Magnetic moments of Pr2CrGa2 (C2/m)

The starting structure is that of Tb2RuGe2 (C2/m), with Tb replaced by Pr, Ru replaced by Cr, and Ge replaced by Ga.

Method
VASP relaxed the atoms and the lattice in PBE, with PBE PAW potentials (Cr_pv, Ga_d, Pr_3), a 520 eV cutoff, Gaussian smearing of 0.1 eV and 7×7×3 k-points along the computed cell's own vectors. The spins are collinear and spin–orbit coupling is left out, so no moment has an orbital part. An atom's moment is the part within a sphere round it, so the atoms' moments needn't add up to the cell's. In a test, such moments on V to Ni lay typically 0.2 to 0.4 μB from measured ordered moments. In a test, a search of spin orders like the one below ended with antiparallel spins for three in four known antiferromagnets, and with parallel ones for seven in eight ferromagnets.

Computing times, on virtual CPUs of a shared Intel Xeon server
Method | k-points | Work | Runs | Total CPU time
PBE (VASP) | 7×7×3 | 1 cell of 10 atoms, relaxed | 7 | 9.4 h
A total includes any relaxation, mostly from another method's geometry, and further runs for band edges, spin states, other properties or references, whose cells and meshes can differ.

The 4f electrons of Pr are frozen in the core, as in Pr³⁺, so no computed moment includes theirs. By Hund's rules the free ion has 3.2 μB, from spin and orbit together, and a crystal's field can lower that. The PBE formation energy is against the pure elements, each relaxed by the same method, and has no fitted corrections. In a test on known compounds, such values lay typically 0.05 eV per atom from measured enthalpies, and over 0.18 in one case of ten. It doesn't show whether the crystal is stable against other compounds.

Structure
The crystal is monoclinic, C2/m (No. 12), with a = 11.288 Å, b = 4.478 Å, c = 10.956 Å, β = 119.2°. These and the sites are of the conventional cell, and the computed one has 10 atoms.

Element | Site | Position | Spin moment in PBE, without the 4f electrons of Pr (μB)
Cr | 4i | 0.7762, 0, 0.1265 | 3.18
Ga | 4i | 0.1416, 0, 0.0619 | −0.10
Ga | 4i | 0.0088, 0, 0.3844 | −0.04
Pr | 4i | 0.3082, 0, 0.3882 | −0.09
Pr | 4i | 0.5016, 0, 0.1757 | −0.08

Results
Net spin moment of the 10-atom cell, without the 4f electrons of Pr: PBE gives 5.83 μB
Formation energy: PBE gives −0.293 eV/atom
Volume: PBE gives 24.17 Å³ per atom

In PBE the state given has parallel spins, and no gap or one of under 0.1 eV. Its spins started with sizes of 3 μB on Cr. The crystal was first relaxed from a start with parallel spins, and two other patterns of signs were then tried at that geometry. The first state is the one given. The nearest other had antiparallel spins that cancel, and lay 15 meV per atom of Cr above it. An order that wasn't tried may lie lower. The relaxation kept the symmetry of the atoms and their starting spins. Any distortions of under 0.02 Å were then averaged out.